Crystal record: Co2AgCu2 (R-3m)

The starting structure is that of Cu (Fm-3m), with 2/5 of the Cu replaced by Co and 1/5 of the Cu replaced by Ag in one ordered arrangement.

PBEsol: plane-wave DFT (VASP), gave the structure
MACE-MPA-0: machine-learned potential, relaxed for itself

Computing times, on virtual CPUs of a shared server
Method | k-points | One run
PBEsol (VASP) | 16×16×16 | 3.1 min on 8 CPUs
MACE-MPA-0 | n/a | under 1 s on 1 CPU
One run is the wall time to compute the 5-atom cell from scratch, at fixed geometry with those k-points, plus any analysis of its bands, orbitals and charges, which differs between methods.

The density of states is a broadened average over interpolated bands, and can be 20% or more from the value at the Fermi level itself. Bulk Co2AgCu2 was computed with parallel spins. At its relaxed geometry under PBEsol, one antiparallel start ends about 225 meV per magnetic atom higher, and no other order was tried.

The crystal is trigonal (R-3m). Its primitive cell in extended XYZ format, in Å:
5
Lattice="0 2.238 1.2921 0 0 -2.5842 -10.498 -0.746 1.2921" pbc="T T T"
Co -4.321 1.492 0
Co -6.177 0 0
Cu -2.293 0.746 -1.292
Cu -8.205 0.746 1.292
Ag 0 0 0

Property | PBEsol | MACE-MPA-0
Formation energy (eV/atom) | 0.168 | 0.175
Spin moment per atom (μB) | 0.64 | n/a
Volume per atom (Å³) | 12.14 | 12.94
Bulk modulus (GPa) | n/a | 130
Density of states at E_F (states/eV per atom) | 0.56 | n/a

It has no band gap in PBEsol, and the states at the Fermi level are mainly Co d.

At 0 K, MACE-MPA-0 finds no imaginary vibration in a supercell of 80 atoms. In PBEsol it is unstable against its elements.